Relaxed structures: Na2Mg2SbBi

In Na2Mg2SbBi, every Na atom was replaced by K, Rb or Cs. Each began in the structure of Na2Mg2SbBi, and the atoms and the lattice relaxed within its symmetry.

Na2Mg2SbBi (P4mm), relaxed in PBEsol (VASP):
{"group": "P4mm", "cell": {"a": 4.648, "c": 7.705}, "sites": [["Bi", "1a", 0, 0, 0.4217], ["Mg", "2c", 0, 0.5, 0.6569], ["Na", "1a", 0, 0, 0.0052], ["Na", "1b", 0.5, 0.5, 0.2955], ["Sb", "1b", 0.5, 0.5, 0.8825]]}

Na2Mg2SbBi (P4mm), relaxed in optPBE-vdW (VASP):
{"group": "P4mm", "cell": {"a": 4.693, "c": 7.767}, "sites": [["Bi", "1a", 0, 0, 0.4212], ["Mg", "2c", 0, 0.5, 0.6569], ["Na", "1a", 0, 0, 0.006], ["Na", "1b", 0.5, 0.5, 0.2948], ["Sb", "1b", 0.5, 0.5, 0.883]]}

Na2Mg2SbBi (P4mm), relaxed in HSE06 (VASP):
{"group": "P4mm", "cell": {"a": 4.674, "c": 7.718}, "sites": [["Bi", "1a", 0, 0, 0.4241], ["Mg", "2c", 0, 0.5, 0.657], ["Na", "1a", 0, 0, 0.0063], ["Na", "1b", 0.5, 0.5, 0.2944], ["Sb", "1b", 0.5, 0.5, 0.88]]}

Na2Mg2SbBi (P4mm), relaxed in vdW-DF (SIESTA):
{"group": "P4mm", "cell": {"a": 4.754, "c": 7.868}, "sites": [["Bi", "1a", 0, 0, 0.4204], ["Mg", "2c", 0, 0.5, 0.6569], ["Na", "1a", 0, 0, 0.0057], ["Na", "1b", 0.5, 0.5, 0.2958], ["Sb", "1b", 0.5, 0.5, 0.8831]]}

K2Mg2SbBi (P4mm), relaxed in r2SCAN (VASP):
{"group": "P4mm", "cell": {"a": 4.856, "c": 8.332}, "sites": [["Bi", "1a", 0, 0, 0.4497], ["K", "1a", 0, 0, 0.0021], ["K", "1b", 0.5, 0.5, 0.3007], ["Mg", "2c", 0, 0.5, 0.6562], ["Sb", "1b", 0.5, 0.5, 0.8538]]}

K2Mg2SbBi (P4mm), relaxed in optPBE-vdW (VASP):
{"group": "P4mm", "cell": {"a": 4.877, "c": 8.37}, "sites": [["Bi", "1a", 0, 0, 0.4468], ["K", "1a", 0, 0, 0.003], ["K", "1b", 0.5, 0.5, 0.2992], ["Mg", "2c", 0, 0.5, 0.6564], ["Sb", "1b", 0.5, 0.5, 0.857]]}

K2Mg2SbBi (P4mm), relaxed in vdW-DF (SIESTA):
{"group": "P4mm", "cell": {"a": 4.93, "c": 8.513}, "sites": [["Bi", "1a", 0, 0, 0.4461], ["K", "1a", 0, 0, 0.0034], ["K", "1b", 0.5, 0.5, 0.299], ["Mg", "2c", 0, 0.5, 0.6565], ["Sb", "1b", 0.5, 0.5, 0.8574]]}

Rb2Mg2SbBi (P4mm), relaxed in r2SCAN (VASP):
{"group": "P4mm", "cell": {"a": 4.929, "c": 8.649}, "sites": [["Bi", "1a", 0, 0, 0.461], ["Mg", "2c", 0, 0.5, 0.6561], ["Rb", "1a", 0, 0, 0.0028], ["Rb", "1b", 0.5, 0.5, 0.3002], ["Sb", "1b", 0.5, 0.5, 0.8426]]}

Rb2Mg2SbBi (P4mm), relaxed in PBEsol (VASP):
{"group": "P4mm", "cell": {"a": 4.892, "c": 8.566}, "sites": [["Bi", "1a", 0, 0, 0.4572], ["Mg", "2c", 0, 0.5, 0.6562], ["Rb", "1a", 0, 0, 0.0011], ["Rb", "1b", 0.5, 0.5, 0.3015], ["Sb", "1b", 0.5, 0.5, 0.8465]]}

Rb2Mg2SbBi (P4mm), relaxed in optPBE-vdW (VASP):
{"group": "P4mm", "cell": {"a": 4.952, "c": 8.674}, "sites": [["Bi", "1a", 0, 0, 0.4579], ["Mg", "2c", 0, 0.5, 0.6562], ["Rb", "1a", 0, 0, 0.0042], ["Rb", "1b", 0.5, 0.5, 0.2984], ["Sb", "1b", 0.5, 0.5, 0.8459]]}

Rb2Mg2SbBi (P4mm), relaxed in HSE06 (VASP):
{"group": "P4mm", "cell": {"a": 4.927, "c": 8.669}, "sites": [["Bi", "1a", 0, 0, 0.4612], ["Mg", "2c", 0, 0.5, 0.6562], ["Rb", "1a", 0, 0, 0.0006], ["Rb", "1b", 0.5, 0.5, 0.3022], ["Sb", "1b", 0.5, 0.5, 0.8423]]}

Rb2Mg2SbBi (P4mm), relaxed in vdW-DF (SIESTA):
{"group": "P4mm", "cell": {"a": 5.014, "c": 8.857}, "sites": [["Bi", "1a", 0, 0, 0.458], ["Mg", "2c", 0, 0.5, 0.6563], ["Rb", "1a", 0, 0, 0.0038], ["Rb", "1b", 0.5, 0.5, 0.299], ["Sb", "1b", 0.5, 0.5, 0.8455]]}

Cs2Mg2SbBi (P4mm), relaxed in r2SCAN (VASP):
{"group": "P4mm", "cell": {"a": 4.986, "c": 9.089}, "sites": [["Bi", "1a", 0, 0, 0.4734], ["Cs", "1a", 0, 0, 0.0055], ["Cs", "1b", 0.5, 0.5, 0.2978], ["Mg", "2c", 0, 0.5, 0.656], ["Sb", "1b", 0.5, 0.5, 0.8302]]}

Cs2Mg2SbBi (P4mm), relaxed in PBEsol (VASP):
{"group": "P4mm", "cell": {"a": 4.947, "c": 8.922}, "sites": [["Bi", "1a", 0, 0, 0.4681], ["Cs", "1a", 0, 0, 0.0032], ["Cs", "1b", 0.5, 0.5, 0.2997], ["Mg", "2c", 0, 0.5, 0.6561], ["Sb", "1b", 0.5, 0.5, 0.8355]]}

Cs2Mg2SbBi (P4mm), relaxed in optPBE-vdW (VASP):
{"group": "P4mm", "cell": {"a": 5.012, "c": 9.091}, "sites": [["Bi", "1a", 0, 0, 0.4701], ["Cs", "1a", 0, 0, 0.0063], ["Cs", "1b", 0.5, 0.5, 0.2966], ["Mg", "2c", 0, 0.5, 0.6561], ["Sb", "1b", 0.5, 0.5, 0.8336]]}

Cs2Mg2SbBi (P4mm), relaxed in HSE06 (VASP):
{"group": "P4mm", "cell": {"a": 4.988, "c": 9.107}, "sites": [["Bi", "1a", 0, 0, 0.4736], ["Cs", "1a", 0, 0, 0.0004], ["Cs", "1b", 0.5, 0.5, 0.3028], ["Mg", "2c", 0, 0.5, 0.6561], ["Sb", "1b", 0.5, 0.5, 0.8299]]}

Cs2Mg2SbBi (P4mm), relaxed in vdW-DF (SIESTA):
{"group": "P4mm", "cell": {"a": 5.084, "c": 9.291}, "sites": [["Bi", "1a", 0, 0, 0.4706], ["Cs", "1a", 0, 0, 0.003], ["Cs", "1b", 0.5, 0.5, 0.3003], ["Mg", "2c", 0, 0.5, 0.656], ["Sb", "1b", 0.5, 0.5, 0.8329]]}
